Relaxed structures: CdZnS2

A uniaxial stress strained CdZnS2 along [110]. Positive strain is tensile. Indices refer to the conventional cell of the ordered crystal (P-4m2). On the cubic axes of the simpler crystal in which Cd and Zn aren't told apart, [110] is of the type <100>. The atoms and the rest of the lattice relaxed, so that the only stress is the imposed one.

CdZnS2 (P-4m2), relaxed in LDA (VASP):
{"group": "P-4m2", "cell": {"a": 3.89, "c": 5.605}, "sites": [["Cd", "1c", 0.5, 0.5, 0.5], ["S", "2g", 0, 0.5, 0.2239], ["Zn", "1a", 0, 0, 0]]}

CdZnS2 (P-4m2), -1% uniaxial strain along [110], relaxed in LDA (VASP):
{"group": "C222", "cell": {"a": 5.447, "b": 5.525, "c": 5.627}, "sites": [["Cd", "2c", 0, 0.5, 0.5], ["S", "4k", 0.25, 0.25, 0.224], ["Zn", "2a", 0, 0, 0]]}

CdZnS2 (P-4m2), -1% uniaxial strain along [110], relaxed in PBEsol (SIESTA):
{"group": "C222", "cell": {"a": 5.493, "b": 5.575, "c": 5.649}, "sites": [["Cd", "2c", 0, 0.5, 0.5], ["S", "4k", 0.25, 0.25, 0.2243], ["Zn", "2a", 0, 0, 0]]}

CdZnS2 (P-4m2), +1% uniaxial strain along [110], relaxed in LDA (VASP):
{"group": "C222", "cell": {"a": 5.479, "b": 5.557, "c": 5.584}, "sites": [["Cd", "2c", 0, 0.5, 0.5], ["S", "4k", 0.25, 0.25, 0.7761], ["Zn", "2a", 0, 0, 0]]}

CdZnS2 (P-4m2), +1% uniaxial strain along [110], relaxed in PBEsol (SIESTA):
{"group": "C222", "cell": {"a": 5.523, "b": 5.604, "c": 5.607}, "sites": [["Cd", "2c", 0, 0.5, 0.5], ["S", "4k", 0.25, 0.25, 0.7758], ["Zn", "2a", 0, 0, 0]]}

CdZnS2 (P-4m2), +2% uniaxial strain along [110], relaxed in LDA (VASP):
{"group": "C222", "cell": {"a": 5.457, "b": 5.612, "c": 5.562}, "sites": [["Cd", "2c", 0, 0.5, 0.5], ["S", "4k", 0.25, 0.25, 0.7762], ["Zn", "2a", 0, 0, 0]]}

CdZnS2 (P-4m2), +2% uniaxial strain along [110], relaxed in PBE (GPAW):
{"group": "C222", "cell": {"a": 5.603, "b": 5.76, "c": 5.694}, "sites": [["Cd", "2c", 0, 0.5, 0.5], ["S", "4k", 0.25, 0.25, 0.7748], ["Zn", "2a", 0, 0, 0]]}

CdZnS2 (P-4m2), +2% uniaxial strain along [110], relaxed in PBEsol (SIESTA):
{"group": "C222", "cell": {"a": 5.502, "b": 5.66, "c": 5.581}, "sites": [["Cd", "2c", 0, 0.5, 0.5], ["S", "4k", 0.25, 0.25, 0.7759], ["Zn", "2a", 0, 0, 0]]}

CdZnS2 (P-4m2), +2% uniaxial strain along [110], other dimensions held, relaxed in LDA (VASP):
{"group": "C222", "cell": {"a": 5.502, "b": 5.612, "c": 5.605}, "sites": [["Cd", "2c", 0, 0.5, 0.5], ["S", "4k", 0.25, 0.25, 0.776], ["Zn", "2a", 0, 0, 0]]}

CdZnS2 (P-4m2), +2% uniaxial strain along [110], other dimensions held, relaxed in PBEsol (SIESTA):
{"group": "C222", "cell": {"a": 5.549, "b": 5.66, "c": 5.631}, "sites": [["Cd", "2c", 0, 0.5, 0.5], ["S", "4k", 0.25, 0.25, 0.7757], ["Zn", "2a", 0, 0, 0]]}
